Relaxed structures: RhCu5

The crystal structure of RhCu5 was changed from C2/m to P4/mmm or Amm2. The composition was held, and the atoms and the lattice relaxed within each structure's symmetry.

RhCu5 (C2/m), relaxed in PBEsol (GPAW):
{"group": "C2/m", "cell": {"a": 7.988, "b": 3.658, "c": 5.116, "beta": 106.94}, "sites": [["Cu", "2c", 0, 0, 0.5], ["Cu", "4i", 0.1659, 0.5, 0.8283], ["Cu", "4i", 0.1696, 0.5, 0.3371], ["Rh", "2a", 0, 0, 0]]}

RhCu5 (P4/mmm), relaxed in r2SCAN (VASP):
{"group": "P4/mmm", "cell": {"a": 2.599, "c": 10.62}, "sites": [["Cu", "1d", 0.5, 0.5, 0.5], ["Cu", "2g", 0, 0, 0.3386], ["Cu", "2h", 0.5, 0.5, 0.1767], ["Rh", "1a", 0, 0, 0]]}

RhCu5 (P4/mmm), relaxed in PBEsol (GPAW):
{"group": "P4/mmm", "cell": {"a": 2.593, "c": 10.626}, "sites": [["Cu", "1d", 0.5, 0.5, 0.5], ["Cu", "2g", 0, 0, 0.3384], ["Cu", "2h", 0.5, 0.5, 0.176], ["Rh", "1a", 0, 0, 0]]}

RhCu5 (Amm2), relaxed in PBEsol (GPAW):
{"group": "Amm2", "cell": {"a": 4.206, "b": 2.598, "c": 13.125}, "sites": [["Cu", "2a", 0, 0, 0.3314], ["Cu", "2a", 0, 0, 0.6705], ["Cu", "2b", 0.5, 0, 0.1188], ["Cu", "2b", 0.5, 0, 0.4493], ["Cu", "2b", 0.5, 0, 0.7834], ["Rh", "2a", 0, 0, 0.0001]]}
